Computed properties of SrMgZnIn2 (I-4m2)

SrMgZnIn2 was derived from SrMgZnGa2 (I-4m2) by replacing Ga by In.

Method
The geometry is from r2SCAN (our DFT code, 500 eV cutoff) under symmetry constraints. Values from PBEsol (our DFT code) follow a separate relaxation.

Computing times, on virtual CPUs of a shared AMD EPYC server
Method | k-points | One run
r2SCAN (our DFT code) | 10×10×10 | 1.7 min on 1 CPU
PBEsol (our DFT code) | 10×10×10 | 54 s on 1 CPU
v2-sregTM (VASP) | 10×10×10 | not given
r2SCAN+D3(BJ) (GPAW) | 10×10×10 | not given
HISS (our DFT code) | 8×8×8 | 65 s on 8 CPUs
HSE06 (our DFT code) | 8×8×8 | 64 s on 8 CPUs
One run is the wall time to compute the 5-atom cell from scratch, at fixed geometry with those k-points, plus any analysis of its bands, orbitals and charges, which differs between methods.

The plasma energy is the unscreened one, from the bands' slopes on the Fermi surface, which was sampled on a fine grid of its own, and not on the k-mesh. It is not the plasmon's energy, which is shifted by transitions between bands. Among metals that have been measured, Drude fits to optical data mostly come within 10% of such values for simple and noble metals. They are up to about 40% lower for transition metals and their compounds, and lower still for strongly correlated ones. The mean over directions is a root mean square. The resistivity is only the part that phonons cause in a perfect, ordered crystal, by the Boltzmann equation with harmonic phonons and no thermal expansion. In tests, half of 74 compounds measured 1.1 to 2 times r2SCAN's value, or 1.2 to 2.1 times PBEsol's, in part from their defects. A quarter measured more, carbides often several times as much, and a few about a third less than was computed. The mean over directions is the inverse of the mean conductivity, and is near a polycrystal's value.

Structure
Tetragonal, I-4m2 (No. 119), with a = 4.606 Å, c = 12.244 Å
Mg 2c (0, 1/2, 1/4)
Zn 2d (1/2, 0, 1/4)
In 4e (0, 0, 0.3837)
Sr 2a (0, 0, 0)

Properties
Property | Method and value
Formation energy (eV/atom) | r2SCAN gives −0.349, PBEsol gives −0.277
Volume per atom (Å³) | r2SCAN gives 25.97, PBEsol gives 25.27
Resistivity from phonons at 300 K (mean over directions), in μΩ cm | r2SCAN gives 19.1, PBEsol gives 19.5
Drude plasma energy (mean over directions), in eV | r2SCAN gives 5.30, PBEsol gives 5.29

It has no band gap in r2SCAN. It has none in HISS or HSE06 either.

Stability
At 0 K, r2SCAN finds no imaginary vibration in a supercell of 135 atoms.